Relaxed structures: Rb2O8IBr

Hydrostatic pressure was applied to Rb2O8IBr. The atoms and the lattice relaxed at each pressure.

Rb2O8IBr (I-4m2), relaxed in HSE06 (VASP):
{"group": "I-4m2", "cell": {"a": 5.83, "c": 14.102}, "sites": [["Br", "2d", 0, 0.5, 0.75], ["I", "2a", 0, 0, 0], ["O", "8i", 0, 0.2498, 0.0697], ["O", "8i", 0, 0.2723, 0.6848], ["Rb", "2b", 0, 0, 0.5], ["Rb", "2c", 0, 0.5, 0.25]]}

Rb2O8IBr (I-4m2), relaxed in SG4 (VASP):
{"group": "I-4m2", "cell": {"a": 5.822, "c": 14.209}, "sites": [["Br", "2d", 0, 0.5, 0.75], ["I", "2a", 0, 0, 0], ["O", "8i", 0, 0.2548, 0.0698], ["O", "8i", 0, 0.2682, 0.6846], ["Rb", "2b", 0, 0, 0.5], ["Rb", "2c", 0, 0.5, 0.25]]}

Rb2O8IBr (I-4m2), at 2.5 GPa, relaxed in HSE06 (VASP):
{"group": "I-4m2", "cell": {"a": 5.602, "c": 13.732}, "sites": [["Br", "2d", 0, 0.5, 0.75], ["I", "2a", 0, 0, 0], ["O", "8i", 0, 0.2591, 0.0713], ["O", "8i", 0, 0.2635, 0.6832], ["Rb", "2b", 0, 0, 0.5], ["Rb", "2c", 0, 0.5, 0.25]]}

Rb2O8IBr (I-4m2), at 2.5 GPa, relaxed in PBEsol (Quantum ESPRESSO):
{"group": "I-4m2", "cell": {"a": 5.535, "c": 13.701}, "sites": [["Br", "2d", 0, 0.5, 0.75], ["I", "2a", 0, 0, 0], ["O", "8i", 0, 0.2553, 0.6821], ["O", "8i", 0, 0.268, 0.0723], ["Rb", "2b", 0, 0, 0.5], ["Rb", "2c", 0, 0.5, 0.25]]}

Rb2O8IBr (I-4m2), at 2.5 GPa, relaxed in r2SCAN (VASP):
{"group": "I-4m2", "cell": {"a": 5.538, "c": 13.692}, "sites": [["Br", "2d", 0, 0.5, 0.75], ["I", "2a", 0, 0, 0], ["O", "8i", 0, 0.258, 0.6825], ["O", "8i", 0, 0.2647, 0.072], ["Rb", "2b", 0, 0, 0.5], ["Rb", "2c", 0, 0.5, 0.25]]}

Rb2O8IBr (I-4m2), at 2.5 GPa, relaxed in SG4 (VASP):
{"group": "I-4m2", "cell": {"a": 5.579, "c": 13.763}, "sites": [["Br", "2d", 0, 0.5, 0.75], ["I", "2a", 0, 0, 0], ["O", "8i", 0, 0.2586, 0.6827], ["O", "8i", 0, 0.2651, 0.0718], ["Rb", "2b", 0, 0, 0.5], ["Rb", "2c", 0, 0.5, 0.25]]}

Rb2O8IBr (I-4m2), at 5 GPa, relaxed in HSE06 (VASP):
{"group": "I-4m2", "cell": {"a": 5.47, "c": 13.506}, "sites": [["Br", "2d", 0, 0.5, 0.75], ["I", "2a", 0, 0, 0], ["O", "8i", 0, 0.2583, 0.6823], ["O", "8i", 0, 0.2643, 0.0725], ["Rb", "2b", 0, 0, 0.5], ["Rb", "2c", 0, 0.5, 0.25]]}

Rb2O8IBr (I-4m2), at 5 GPa, relaxed in PBEsol (Quantum ESPRESSO):
{"group": "I-4m2", "cell": {"a": 5.416, "c": 13.477}, "sites": [["Br", "2d", 0, 0.5, 0.75], ["I", "2a", 0, 0, 0], ["O", "8i", 0, 0.2504, 0.6811], ["O", "8i", 0, 0.2727, 0.0735], ["Rb", "2b", 0, 0, 0.5], ["Rb", "2c", 0, 0.5, 0.25]]}

Rb2O8IBr (I-4m2), at 5 GPa, relaxed in r2SCAN (VASP):
{"group": "I-4m2", "cell": {"a": 5.427, "c": 13.488}, "sites": [["Br", "2d", 0, 0.5, 0.75], ["I", "2a", 0, 0, 0], ["O", "8i", 0, 0.2536, 0.6816], ["O", "8i", 0, 0.2689, 0.0731], ["Rb", "2b", 0, 0, 0.5], ["Rb", "2c", 0, 0.5, 0.25]]}

Rb2O8IBr (I-4m2), at 5 GPa, relaxed in SG4 (VASP):
{"group": "I-4m2", "cell": {"a": 5.445, "c": 13.517}, "sites": [["Br", "2d", 0, 0.5, 0.75], ["I", "2a", 0, 0, 0], ["O", "8i", 0, 0.2532, 0.6816], ["O", "8i", 0, 0.2705, 0.073], ["Rb", "2b", 0, 0, 0.5], ["Rb", "2c", 0, 0.5, 0.25]]}

Rb2O8IBr (I-4m2), at 7.5 GPa, relaxed in HSE06 (VASP):
{"group": "I-4m2", "cell": {"a": 5.375, "c": 13.34}, "sites": [["Br", "2d", 0, 0.5, 0.75], ["I", "2a", 0, 0, 0], ["O", "8i", 0, 0.2546, 0.6815], ["O", "8i", 0, 0.2678, 0.0734], ["Rb", "2b", 0, 0, 0.5], ["Rb", "2c", 0, 0.5, 0.25]]}

Rb2O8IBr (I-4m2), at 7.5 GPa, relaxed in PBEsol (Quantum ESPRESSO):
{"group": "I-4m2", "cell": {"a": 5.328, "c": 13.314}, "sites": [["Br", "2d", 0, 0.5, 0.75], ["I", "2a", 0, 0, 0], ["O", "8i", 0, 0.2468, 0.6804], ["O", "8i", 0, 0.2758, 0.0745], ["Rb", "2b", 0, 0, 0.5], ["Rb", "2c", 0, 0.5, 0.25]]}

Rb2O8IBr (I-4m2), at 7.5 GPa, relaxed in r2SCAN (VASP):
{"group": "I-4m2", "cell": {"a": 5.342, "c": 13.339}, "sites": [["Br", "2d", 0, 0.5, 0.75], ["I", "2a", 0, 0, 0], ["O", "8i", 0, 0.2503, 0.6809], ["O", "8i", 0, 0.2718, 0.074], ["Rb", "2b", 0, 0, 0.5], ["Rb", "2c", 0, 0.5, 0.25]]}

Rb2O8IBr (I-4m2), at 7.5 GPa, relaxed in SG4 (VASP):
{"group": "I-4m2", "cell": {"a": 5.349, "c": 13.343}, "sites": [["Br", "2d", 0, 0.5, 0.75], ["I", "2a", 0, 0, 0], ["O", "8i", 0, 0.2493, 0.6808], ["O", "8i", 0, 0.2741, 0.074], ["Rb", "2b", 0, 0, 0.5], ["Rb", "2c", 0, 0.5, 0.25]]}

Rb2O8IBr (I-4m2), at 10 GPa, relaxed in HSE06 (VASP):
{"group": "I-4m2", "cell": {"a": 5.299, "c": 13.211}, "sites": [["Br", "2d", 0, 0.5, 0.75], ["I", "2a", 0, 0, 0], ["O", "8i", 0, 0.2516, 0.6809], ["O", "8i", 0, 0.2704, 0.0742], ["Rb", "2b", 0, 0, 0.5], ["Rb", "2c", 0, 0.5, 0.25]]}

Rb2O8IBr (I-4m2), at 10 GPa, relaxed in PBEsol (Quantum ESPRESSO):
{"group": "I-4m2", "cell": {"a": 5.259, "c": 13.185}, "sites": [["Br", "2d", 0, 0.5, 0.75], ["I", "2a", 0, 0, 0], ["O", "8i", 0, 0.2441, 0.6797], ["O", "8i", 0, 0.278, 0.0754], ["Rb", "2b", 0, 0, 0.5], ["Rb", "2c", 0, 0.5, 0.25]]}

Rb2O8IBr (I-4m2), at 10 GPa, relaxed in r2SCAN (VASP):
{"group": "I-4m2", "cell": {"a": 5.274, "c": 13.219}, "sites": [["Br", "2d", 0, 0.5, 0.75], ["I", "2a", 0, 0, 0], ["O", "8i", 0, 0.2477, 0.6803], ["O", "8i", 0, 0.274, 0.0748], ["Rb", "2b", 0, 0, 0.5], ["Rb", "2c", 0, 0.5, 0.25]]}

Rb2O8IBr (I-4m2), at 10 GPa, relaxed in SG4 (VASP):
{"group": "I-4m2", "cell": {"a": 5.274, "c": 13.209}, "sites": [["Br", "2d", 0, 0.5, 0.75], ["I", "2a", 0, 0, 0], ["O", "8i", 0, 0.2463, 0.6802], ["O", "8i", 0, 0.2766, 0.0749], ["Rb", "2b", 0, 0, 0.5], ["Rb", "2c", 0, 0.5, 0.25]]}
